Relaxed structures: MgCdZnO3

Biaxial strain was applied to MgCdZnO3 in the (0001) plane. Positive strain is tensile. Indices refer to the conventional cell of the ordered crystal (P3m1). The atoms and the rest of the lattice relaxed, so that the only stress is the imposed one.

MgCdZnO3 (P3m1), relaxed in PBEsol:
{"group": "P3m1", "cell": {"a": 3.343, "c": 16.34}, "sites": [["Cd", "1a", 0, 0, 0.4918], ["Cd", "1c", "2/3", "1/3", 0.6821], ["Mg", "1a", 0, 0, 0.1589], ["Mg", "1c", "2/3", "1/3", 0.3149], ["O", "1a", 0, 0, 0.2792], ["O", "1a", 0, 0, 0.6251], ["O", "1a", 0, 0, 0.9721], ["O", "1c", "2/3", "1/3", 0.1262], ["O", "1c", "2/3", "1/3", 0.435], ["O", "1c", "2/3", "1/3", 0.8173], ["Zn", "1a", 0, 0, 0.8515], ["Zn", "1c", "2/3", "1/3", 0.0064]]}

MgCdZnO3 (P3m1), -0.5% biaxial strain in the (0001) plane, relaxed in PBEsol:
{"group": "P3m1", "cell": {"a": 3.327, "c": 16.428}, "sites": [["Cd", "1a", 0, 0, 0.4924], ["Cd", "1c", "2/3", "1/3", 0.6826], ["Mg", "1a", 0, 0, 0.1594], ["Mg", "1c", "2/3", "1/3", 0.3153], ["O", "1a", 0, 0, 0.2789], ["O", "1a", 0, 0, 0.6247], ["O", "1a", 0, 0, 0.9715], ["O", "1c", "2/3", "1/3", 0.1258], ["O", "1c", "2/3", "1/3", 0.4347], ["O", "1c", "2/3", "1/3", 0.8168], ["Zn", "1a", 0, 0, 0.8518], ["Zn", "1c", "2/3", "1/3", 0.0068]]}

MgCdZnO3 (P3m1), -0.5% biaxial strain in the (0001) plane, relaxed in r2SCAN:
{"group": "P3m1", "cell": {"a": 3.328, "c": 16.456}, "sites": [["Cd", "1a", 0, 0, 0.4916], ["Cd", "1c", "2/3", "1/3", 0.6826], ["Mg", "1a", 0, 0, 0.1598], ["Mg", "1c", "2/3", "1/3", 0.3149], ["O", "1a", 0, 0, 0.2788], ["O", "1a", 0, 0, 0.6244], ["O", "1a", 0, 0, 0.9719], ["O", "1c", "2/3", "1/3", 0.1262], ["O", "1c", "2/3", "1/3", 0.4336], ["O", "1c", "2/3", "1/3", 0.8171], ["Zn", "1a", 0, 0, 0.8524], ["Zn", "1c", "2/3", "1/3", 0.0072]]}

MgCdZnO3 (P3m1), +0.5% biaxial strain in the (0001) plane, relaxed in PBEsol:
{"group": "P3m1", "cell": {"a": 3.36, "c": 16.25}, "sites": [["Cd", "1a", 0, 0, 0.4912], ["Cd", "1c", "2/3", "1/3", 0.6817], ["Mg", "1a", 0, 0, 0.1585], ["Mg", "1c", "2/3", "1/3", 0.3144], ["O", "1a", 0, 0, 0.2795], ["O", "1a", 0, 0, 0.6256], ["O", "1a", 0, 0, 0.9726], ["O", "1c", "2/3", "1/3", 0.1266], ["O", "1c", "2/3", "1/3", 0.4354], ["O", "1c", "2/3", "1/3", 0.8179], ["Zn", "1a", 0, 0, 0.8513], ["Zn", "1c", "2/3", "1/3", 0.006]]}

MgCdZnO3 (P3m1), +0.5% biaxial strain in the (0001) plane, relaxed in r2SCAN:
{"group": "P3m1", "cell": {"a": 3.362, "c": 16.284}, "sites": [["Cd", "1a", 0, 0, 0.4905], ["Cd", "1c", "2/3", "1/3", 0.6817], ["Mg", "1a", 0, 0, 0.1589], ["Mg", "1c", "2/3", "1/3", 0.314], ["O", "1a", 0, 0, 0.2793], ["O", "1a", 0, 0, 0.6253], ["O", "1a", 0, 0, 0.973], ["O", "1c", "2/3", "1/3", 0.1269], ["O", "1c", "2/3", "1/3", 0.4343], ["O", "1c", "2/3", "1/3", 0.8182], ["Zn", "1a", 0, 0, 0.852], ["Zn", "1c", "2/3", "1/3", 0.0065]]}

MgCdZnO3 (P3m1), +1% biaxial strain in the (0001) plane, relaxed in PBEsol:
{"group": "P3m1", "cell": {"a": 3.377, "c": 16.157}, "sites": [["Cd", "1a", 0, 0, 0.4905], ["Cd", "1c", "2/3", "1/3", 0.6812], ["Mg", "1a", 0, 0, 0.158], ["Mg", "1c", "2/3", "1/3", 0.3139], ["O", "1a", 0, 0, 0.2797], ["O", "1a", 0, 0, 0.626], ["O", "1a", 0, 0, 0.9732], ["O", "1c", "2/3", "1/3", 0.127], ["O", "1c", "2/3", "1/3", 0.4358], ["O", "1c", "2/3", "1/3", 0.8185], ["Zn", "1a", 0, 0, 0.8511], ["Zn", "1c", "2/3", "1/3", 0.0057]]}

MgCdZnO3 (P3m1), +1% biaxial strain in the (0001) plane, relaxed in r2SCAN:
{"group": "P3m1", "cell": {"a": 3.378, "c": 16.193}, "sites": [["Cd", "1a", 0, 0, 0.4898], ["Cd", "1c", "2/3", "1/3", 0.6812], ["Mg", "1a", 0, 0, 0.1585], ["Mg", "1c", "2/3", "1/3", 0.3135], ["O", "1a", 0, 0, 0.2795], ["O", "1a", 0, 0, 0.6257], ["O", "1a", 0, 0, 0.9736], ["O", "1c", "2/3", "1/3", 0.1273], ["O", "1c", "2/3", "1/3", 0.4346], ["O", "1c", "2/3", "1/3", 0.8188], ["Zn", "1a", 0, 0, 0.8518], ["Zn", "1c", "2/3", "1/3", 0.0062]]}

MgCdZnO3 (P3m1), +1% biaxial strain in the (0001) plane, other dimensions held, relaxed in PBEsol:
{"group": "P3m1", "cell": {"a": 3.377, "c": 16.34}, "sites": [["Cd", "1a", 0, 0, 0.4912], ["Cd", "1c", "2/3", "1/3", 0.6814], ["Mg", "1a", 0, 0, 0.1586], ["Mg", "1c", "2/3", "1/3", 0.3148], ["O", "1a", 0, 0, 0.2795], ["O", "1a", 0, 0, 0.6257], ["O", "1a", 0, 0, 0.9724], ["O", "1c", "2/3", "1/3", 0.1264], ["O", "1c", "2/3", "1/3", 0.4358], ["O", "1c", "2/3", "1/3", 0.8176], ["Zn", "1a", 0, 0, 0.8513], ["Zn", "1c", "2/3", "1/3", 0.006]]}

MgCdZnO3 (P3m1), +1% biaxial strain in the (0001) plane, other dimensions held, relaxed in r2SCAN:
{"group": "P3m1", "cell": {"a": 3.378, "c": 16.372}, "sites": [["Cd", "1a", 0, 0, 0.4905], ["Cd", "1c", "2/3", "1/3", 0.6814], ["Mg", "1a", 0, 0, 0.159], ["Mg", "1c", "2/3", "1/3", 0.3144], ["O", "1a", 0, 0, 0.2793], ["O", "1a", 0, 0, 0.6254], ["O", "1a", 0, 0, 0.9728], ["O", "1c", "2/3", "1/3", 0.1268], ["O", "1c", "2/3", "1/3", 0.4346], ["O", "1c", "2/3", "1/3", 0.8179], ["Zn", "1a", 0, 0, 0.852], ["Zn", "1c", "2/3", "1/3", 0.0065]]}
